Relaxed structures: YRh2GaSi

Films of YRh2GaSi with (100) faces were cut to different thicknesses. Each has the bulk's composition, and bare surfaces. Indices refer to the conventional cell of the ordered crystal (P4/nmm). The in-plane lattice was held at the bulk's, and all atoms relaxed.

The (100) surface of YRh2GaSi (P4/nmm), 4.1 Å film, relaxed in r2SCAN:
10
Lattice="4.0853 0 0 0 10.1409 0 0 0 15.0273" pbc="T T F"
Si 0 1.11 6.348
Rh 0 3.491 6.528
Rh 2.043 0.052 6.573
Ga 2.043 4.997 6.569
Y 0 7.778 6.853
Y 2.043 2.363 8.174
Ga 0 5.144 8.459
Rh 2.043 6.65 8.499
Rh 0 10.089 8.454
Si 2.043 9.031 8.68

The (100) surface of YRh2GaSi (P4/nmm), 4.1 Å film, relaxed in PBEsol:
10
Lattice="4.0522 0 0 0 10.1371 0 0 0 15.0273" pbc="T T F"
Si 0 1.104 6.328
Rh 2.026 0.027 6.574
Rh 0 3.472 6.554
Ga 2.026 4.975 6.572
Y 0 7.806 6.858
Y 2.026 2.331 8.169
Ga 0 5.162 8.455
Rh 2.026 6.665 8.473
Rh 0 10.111 8.453
Si 2.026 9.033 8.699

The (100) surface of YRh2GaSi (P4/nmm), 6.1 Å film, relaxed in r2SCAN:
15
Lattice="4.0853 0 0 0 10.1409 0 0 0 17.0545" pbc="T T F"
Si 0 1.223 6.423
Rh 0 3.539 6.426
Ga 2.043 4.992 6.462
Rh 2.043 0.139 6.594
Y 0 7.634 6.764
Y 2.043 2.569 8.527
Ga 0 4.932 8.527
Rh 2.043 6.597 8.527
Si 2.043 8.977 8.527
Rh 0 10.139 8.527
Y 0 7.634 10.29
Rh 2.043 0.139 10.46
Si 0 1.223 10.631
Rh 0 3.539 10.628
Ga 2.043 4.992 10.593

The (100) surface of YRh2GaSi (P4/nmm), 6.1 Å film, relaxed in PBEsol:
15
Lattice="4.0522 0 0 0 10.1371 0 0 0 17.0545" pbc="T T F"
Si 0 1.228 6.435
Rh 0 3.536 6.446
Ga 2.026 4.995 6.465
Rh 2.026 0.122 6.598
Y 0 7.646 6.776
Y 2.026 2.567 8.527
Ga 0 4.936 8.527
Rh 2.026 6.59 8.527
Si 2.026 8.96 8.527
Rh 0 10.135 8.527
Y 0 7.646 10.278
Rh 2.026 0.122 10.456
Si 0 1.228 10.619
Rh 0 3.536 10.608
Ga 2.026 4.995 10.589

The (100) surface of YRh2GaSi (P4/nmm), 8.1 Å film, relaxed in r2SCAN:
20
Lattice="4.0853 0 0 0 10.1409 0 0 0 19.0818" pbc="T T F"
Rh 0 3.525 6.444
Ga 2.043 4.936 6.374
Si 0 1.21 6.492
Rh 2.043 0.114 6.629
Y 0 7.729 6.715
Rh 2.043 6.521 8.351
Y 2.043 2.562 8.513
Ga 0 4.955 8.527
Si 2.043 8.877 8.533
Rh 0 10.103 8.554
Rh 2.043 0.038 10.528
Si 0 1.264 10.549
Ga 2.043 5.185 10.555
Y 0 7.579 10.568
Rh 0 3.62 10.731
Y 2.043 2.412 12.367
Rh 0 10.027 12.453
Rh 2.043 6.616 12.638
Si 2.043 8.931 12.59
Ga 0 5.204 12.708

The (100) surface of YRh2GaSi (P4/nmm), 8.1 Å film, relaxed in PBEsol:
20
Lattice="4.0522 0 0 0 10.1371 0 0 0 19.0818" pbc="T T F"
Ga 2.026 4.926 6.381
Si 0 1.2 6.507
Rh 0 3.509 6.468
Rh 2.026 0.077 6.645
Y 0 7.734 6.74
Rh 2.026 6.508 8.354
Y 2.026 2.552 8.51
Ga 0 4.945 8.531
Si 2.026 8.852 8.558
Rh 0 10.091 8.562
Rh 2.026 0.046 10.52
Si 0 1.286 10.524
Ga 2.026 5.192 10.55
Y 0 7.585 10.571
Rh 0 3.629 10.728
Y 2.026 2.403 12.342
Rh 0 10.06 12.437
Rh 2.026 6.628 12.614
Si 2.026 8.937 12.575
Ga 0 5.211 12.7
